Relaxed structures: GaAl2P3

A uniaxial stress strained GaAl2P3 along [0001]. Positive strain is tensile. Indices refer to the conventional cell of the ordered crystal (P3m1). On the cubic axes of the simpler crystal in which Al and Ga aren't told apart, [0001] is of the type <111>. The atoms and the rest of the lattice relaxed, so that the only stress is the imposed one.

GaAl2P3 (P3m1), relaxed in PBEsol (VASP):
{"group": "P3m1", "cell": {"a": 3.861, "c": 9.455}, "sites": [["Al", "1b", "1/3", "2/3", 0.0006], ["Al", "1c", "2/3", "1/3", 0.6663], ["Ga", "1a", 0, 0, 0.3333], ["P", "1a", 0, 0, 0.0838], ["P", "1b", "1/3", "2/3", 0.7499], ["P", "1c", "2/3", "1/3", 0.4162]]}

GaAl2P3 (P3m1), relaxed in LDA (GPAW):
{"group": "P3m1", "cell": {"a": 3.845, "c": 9.412}, "sites": [["Al", "1b", "1/3", "2/3", 0.0003], ["Al", "1c", "2/3", "1/3", 0.6669], ["Ga", "1a", 0, 0, 0.3331], ["P", "1a", 0, 0, 0.0825], ["P", "1b", "1/3", "2/3", 0.7499], ["P", "1c", "2/3", "1/3", 0.4173]]}

GaAl2P3 (P3m1), relaxed in rSCAN (GPAW):
{"group": "P3m1", "cell": {"a": 3.871, "c": 9.477}, "sites": [["Al", "1b", "1/3", "2/3", 0.0002], ["Al", "1c", "2/3", "1/3", 0.667], ["Ga", "1a", 0, 0, 0.333], ["P", "1a", 0, 0, 0.0823], ["P", "1b", "1/3", "2/3", 0.7499], ["P", "1c", "2/3", "1/3", 0.4176]]}

GaAl2P3 (P3m1), +1% uniaxial strain along [0001], relaxed in PBEsol (VASP):
{"group": "P3m1", "cell": {"a": 3.854, "c": 9.55}, "sites": [["Al", "1b", "1/3", "2/3", 0.0001], ["Al", "1c", "2/3", "1/3", 0.6657], ["Ga", "1a", 0, 0, 0.3327], ["P", "1a", 0, 0, 0.0844], ["P", "1b", "1/3", "2/3", 0.7505], ["P", "1c", "2/3", "1/3", 0.4166]]}

GaAl2P3 (P3m1), +1% uniaxial strain along [0001], relaxed in LDA (GPAW):
{"group": "P3m1", "cell": {"a": 3.837, "c": 9.506}, "sites": [["Al", "1b", "1/3", "2/3", 0.9997], ["Al", "1c", "2/3", "1/3", 0.6663], ["Ga", "1a", 0, 0, 0.3325], ["P", "1a", 0, 0, 0.0832], ["P", "1b", "1/3", "2/3", 0.7505], ["P", "1c", "2/3", "1/3", 0.4178]]}

GaAl2P3 (P3m1), +1% uniaxial strain along [0001], relaxed in rSCAN (GPAW):
{"group": "P3m1", "cell": {"a": 3.864, "c": 9.572}, "sites": [["Al", "1b", "1/3", "2/3", 0.9997], ["Al", "1c", "2/3", "1/3", 0.6664], ["Ga", "1a", 0, 0, 0.3325], ["P", "1a", 0, 0, 0.0829], ["P", "1b", "1/3", "2/3", 0.7505], ["P", "1c", "2/3", "1/3", 0.418]]}

GaAl2P3 (P3m1), +2% uniaxial strain along [0001], relaxed in PBEsol (VASP):
{"group": "P3m1", "cell": {"a": 3.846, "c": 9.644}, "sites": [["Al", "1b", "1/3", "2/3", 0.9996], ["Al", "1c", "2/3", "1/3", 0.6651], ["Ga", "1a", 0, 0, 0.3322], ["P", "1a", 0, 0, 0.085], ["P", "1b", "1/3", "2/3", 0.7511], ["P", "1c", "2/3", "1/3", 0.417]]}

GaAl2P3 (P3m1), +2% uniaxial strain along [0001], relaxed in LDA (GPAW):
{"group": "P3m1", "cell": {"a": 3.829, "c": 9.6}, "sites": [["Al", "1b", "1/3", "2/3", 0.9993], ["Al", "1c", "2/3", "1/3", 0.6657], ["Ga", "1a", 0, 0, 0.3319], ["P", "1a", 0, 0, 0.0838], ["P", "1b", "1/3", "2/3", 0.7511], ["P", "1c", "2/3", "1/3", 0.4182]]}

GaAl2P3 (P3m1), +2% uniaxial strain along [0001], relaxed in rSCAN (GPAW):
{"group": "P3m1", "cell": {"a": 3.857, "c": 9.667}, "sites": [["Al", "1b", "1/3", "2/3", 0.9993], ["Al", "1c", "2/3", "1/3", 0.6659], ["Ga", "1a", 0, 0, 0.332], ["P", "1a", 0, 0, 0.0835], ["P", "1b", "1/3", "2/3", 0.751], ["P", "1c", "2/3", "1/3", 0.4184]]}

GaAl2P3 (P3m1), +3% uniaxial strain along [0001], relaxed in PBEsol (VASP):
{"group": "P3m1", "cell": {"a": 3.839, "c": 9.739}, "sites": [["Al", "1b", "1/3", "2/3", 0.9992], ["Al", "1c", "2/3", "1/3", 0.6646], ["Ga", "1a", 0, 0, 0.3317], ["P", "1a", 0, 0, 0.0855], ["P", "1b", "1/3", "2/3", 0.7516], ["P", "1c", "2/3", "1/3", 0.4174]]}

GaAl2P3 (P3m1), +3% uniaxial strain along [0001], relaxed in LDA (GPAW):
{"group": "P3m1", "cell": {"a": 3.822, "c": 9.695}, "sites": [["Al", "1b", "1/3", "2/3", 0.9989], ["Al", "1c", "2/3", "1/3", 0.6652], ["Ga", "1a", 0, 0, 0.3314], ["P", "1a", 0, 0, 0.0844], ["P", "1b", "1/3", "2/3", 0.7516], ["P", "1c", "2/3", "1/3", 0.4185]]}

GaAl2P3 (P3m1), +3% uniaxial strain along [0001], relaxed in rSCAN (GPAW):
{"group": "P3m1", "cell": {"a": 3.85, "c": 9.762}, "sites": [["Al", "1b", "1/3", "2/3", 0.9989], ["Al", "1c", "2/3", "1/3", 0.6655], ["Ga", "1a", 0, 0, 0.3315], ["P", "1a", 0, 0, 0.084], ["P", "1b", "1/3", "2/3", 0.7514], ["P", "1c", "2/3", "1/3", 0.4187]]}

GaAl2P3 (P3m1), +3% uniaxial strain along [0001], other dimensions held, relaxed in PBEsol (VASP):
{"group": "P3m1", "cell": {"a": 3.861, "c": 9.739}, "sites": [["Al", "1b", "1/3", "2/3", 0.9995], ["Al", "1c", "2/3", "1/3", 0.665], ["Ga", "1a", 0, 0, 0.332], ["P", "1a", 0, 0, 0.0851], ["P", "1b", "1/3", "2/3", 0.7512], ["P", "1c", "2/3", "1/3", 0.4172]]}

GaAl2P3 (P3m1), +3% uniaxial strain along [0001], other dimensions held, relaxed in LDA (GPAW):
{"group": "P3m1", "cell": {"a": 3.845, "c": 9.695}, "sites": [["Al", "1b", "1/3", "2/3", 0.9992], ["Al", "1c", "2/3", "1/3", 0.6655], ["Ga", "1a", 0, 0, 0.3318], ["P", "1a", 0, 0, 0.0841], ["P", "1b", "1/3", "2/3", 0.7513], ["P", "1c", "2/3", "1/3", 0.4183]]}

GaAl2P3 (P3m1), +3% uniaxial strain along [0001], other dimensions held, relaxed in rSCAN (GPAW):
{"group": "P3m1", "cell": {"a": 3.871, "c": 9.762}, "sites": [["Al", "1b", "1/3", "2/3", 0.9991], ["Al", "1c", "2/3", "1/3", 0.6657], ["Ga", "1a", 0, 0, 0.3318], ["P", "1a", 0, 0, 0.0837], ["P", "1b", "1/3", "2/3", 0.7512], ["P", "1c", "2/3", "1/3", 0.4185]]}
